NaZnVO4 (Cmcm)

NaZnVO4 was modelled from NaCuVO4 (Cmcm; itself made from LiCuVO4 by substitution) by replacing Cu by Zn.

Structure relaxed by PBEsol in the program GPAW. Also run on that structure: LAK (VASP). Relaxed separately: the machine-learned potential PET-OMat-S.

Computing times, on virtual CPUs of a shared server
Method | k-points | One run
PBEsol (GPAW) | 7×7×5 | 5 min on 8 CPUs
LAK (VASP) | 7×7×5 | not given
PET-OMat-S | n/a | under 1 s on 1 CPU
One run is the wall time to compute the 14-atom cell from scratch, at fixed geometry with those k-points, plus any analysis of its bands, orbitals and charges, which differs between methods.

A machine-learned potential finds that this structure, once disturbed, distorts and gains at least 32 meV per atom.

Property | Method and value
Band gap (eV) | PBEsol gives 3.17, LAK gives 3.73
Formation energy (eV/atom) | PBEsol gives −2.019
Volume per atom (Å³) | PBEsol gives 11.89, PET-OMat-S gives 12.65
Bulk modulus (GPa) | PET-OMat-S gives 73

In PBEsol the gap is nearly direct; the valence edge is mainly O p; the conduction edge is mainly V d.

At 0 K, PET-OMat-S finds it unstable, with imaginary vibration at the zone centre (down to 34i cm⁻¹).

The crystal is orthorhombic, Cmcm (No. 63), with a = 5.627 Å, b = 8.684 Å, c = 6.811 Å. Its sites are O 8f (0, 0.223, 0.054), 8g (0.252, 0.458, 1/4); Na 4c (0, 0.685, 1/4); V 4c (0, 0.341, 1/4); Zn 4a (0, 0, 0). Na has 4 O at 2.22 to 2.43 Å; V has 4 O at 1.69 to 1.74 Å; Zn has 6 O at 1.97 to 2.23 Å.